Relaxed structures: V3Cr4

In V3Cr4, one Cr atom in 16 (next to 8 Cr) was replaced by Ti or Mn. All runs used one cell of 28 atoms, in which the atoms and the lattice relaxed.

V3Cr4 (R-3), relaxed in r2SCAN+rVV10:
{"group": "R-3", "cell": {"a": 10.771, "c": 4.985}, "sites": [["Cr", "3a", 0, 0, 0], ["Cr", "3b", 0, 0, 0.5], ["Cr", "18f", 0.0472, 0.811, 0.6659], ["V", "18f", 0.048, 0.8099, 0.1667]]}

V3Cr4 (R-3), relaxed in HSE06:
{"group": "R-3", "cell": {"a": 10.721, "c": 4.968}, "sites": [["Cr", "3a", 0, 0, 0], ["Cr", "3b", 0, 0, 0.5], ["Cr", "18f", 0.047, 0.8114, 0.6657], ["V", "18f", 0.0484, 0.81, 0.1661]]}

Ti substituting for Cr (next to 8 Cr) in V3Cr4 (R-3), 1 in 16, relaxed in r2SCAN:
{"group": "R-3", "cell": {"a": 10.846, "c": 10.045}, "sites": [["Cr", "3a", 0, 0, 0], ["Cr", "6c", 0, 0, 0.2434], ["Cr", "18f", 0.0474, 0.2416, 0.4153], ["Cr", "18f", 0.048, 0.2361, 0.9176], ["Ti", "3b", 0, 0, 0.5], ["V", "18f", 0.0473, 0.2384, 0.6673], ["V", "18f", 0.0476, 0.2378, 0.1661]]}

Ti substituting for Cr (next to 8 Cr) in V3Cr4 (R-3), 1 in 16, relaxed in PBEsol:
{"group": "R-3", "cell": {"a": 10.774, "c": 9.981}, "sites": [["Cr", "3a", 0, 0, 0], ["Cr", "6c", 0, 0, 0.2442], ["Cr", "18f", 0.0474, 0.2412, 0.4155], ["Cr", "18f", 0.048, 0.2364, 0.9174], ["Ti", "3b", 0, 0, 0.5], ["V", "18f", 0.0474, 0.2386, 0.6673], ["V", "18f", 0.0476, 0.2376, 0.1661]]}

Ti substituting for Cr (next to 8 Cr) in V3Cr4 (R-3), 1 in 16, relaxed in r2SCAN+rVV10:
{"group": "R-3", "cell": {"a": 10.819, "c": 10.021}, "sites": [["Cr", "3a", 0, 0, 0], ["Cr", "6c", 0, 0, 0.2435], ["Cr", "18f", 0.0474, 0.2415, 0.4154], ["Cr", "18f", 0.048, 0.2362, 0.9176], ["Ti", "3b", 0, 0, 0.5], ["V", "18f", 0.0473, 0.2384, 0.6673], ["V", "18f", 0.0476, 0.2378, 0.1661]]}

Ti substituting for Cr (next to 8 Cr) in V3Cr4 (R-3), 1 in 16, relaxed in HSE06 (doubtful: it relaxed to a cell whose proportions differ from the given one's by over 8%):
{"group": "R-3", "cell": {"a": 10.413, "c": 10.789}, "sites": [["Cr", "3a", 0, 0, 0], ["Cr", "6c", 0, 0, 0.2481], ["Cr", "18f", 0.0473, 0.234, 0.9174], ["Cr", "18f", 0.0483, 0.2441, 0.4156], ["Ti", "3b", 0, 0, 0.5], ["V", "18f", 0.0475, 0.2374, 0.1675], ["V", "18f", 0.0476, 0.2396, 0.6665]]}

Mn substituting for Cr (next to 8 Cr) in V3Cr4 (R-3), 1 in 16, relaxed in r2SCAN:
{"group": "R-3", "cell": {"a": 10.787, "c": 9.982}, "sites": [["Cr", "3a", 0, 0, 0], ["Cr", "6c", 0, 0, 0.2509], ["Cr", "18f", 0.0469, 0.2362, 0.9169], ["Cr", "18f", 0.0473, 0.2356, 0.4172], ["Mn", "3b", 0, 0, 0.5], ["V", "18f", 0.048, 0.2382, 0.1668], ["V", "18f", 0.0481, 0.2378, 0.6664]]}

Mn substituting for Cr (next to 8 Cr) in V3Cr4 (R-3), 1 in 16, relaxed in PBEsol:
{"group": "R-3", "cell": {"a": 10.722, "c": 9.921}, "sites": [["Cr", "3a", 0, 0, 0], ["Cr", "6c", 0, 0, 0.2507], ["Cr", "18f", 0.0469, 0.2365, 0.9168], ["Cr", "18f", 0.0474, 0.2361, 0.417], ["Mn", "3b", 0, 0, 0.5], ["V", "18f", 0.0479, 0.238, 0.1667], ["V", "18f", 0.048, 0.2375, 0.6662]]}

Mn substituting for Cr (next to 8 Cr) in V3Cr4 (R-3), 1 in 16, relaxed in r2SCAN+rVV10:
{"group": "R-3", "cell": {"a": 10.761, "c": 9.958}, "sites": [["Cr", "3a", 0, 0, 0], ["Cr", "6c", 0, 0, 0.2509], ["Cr", "18f", 0.0469, 0.2362, 0.9169], ["Cr", "18f", 0.0473, 0.2356, 0.4172], ["Mn", "3b", 0, 0, 0.5], ["V", "18f", 0.048, 0.2382, 0.1668], ["V", "18f", 0.0481, 0.2377, 0.6664]]}

Mn substituting for Cr (next to 8 Cr) in V3Cr4 (R-3), 1 in 16, relaxed in HSE06:
{"group": "R-3", "cell": {"a": 10.727, "c": 9.901}, "sites": [["Cr", "3a", 0, 0, 0], ["Cr", "6c", 0, 0, 0.2512], ["Cr", "18f", 0.0466, 0.2357, 0.9169], ["Cr", "18f", 0.0472, 0.2348, 0.4173], ["Mn", "3b", 0, 0, 0.5], ["V", "18f", 0.0484, 0.2386, 0.1673], ["V", "18f", 0.0488, 0.2384, 0.6668]]}
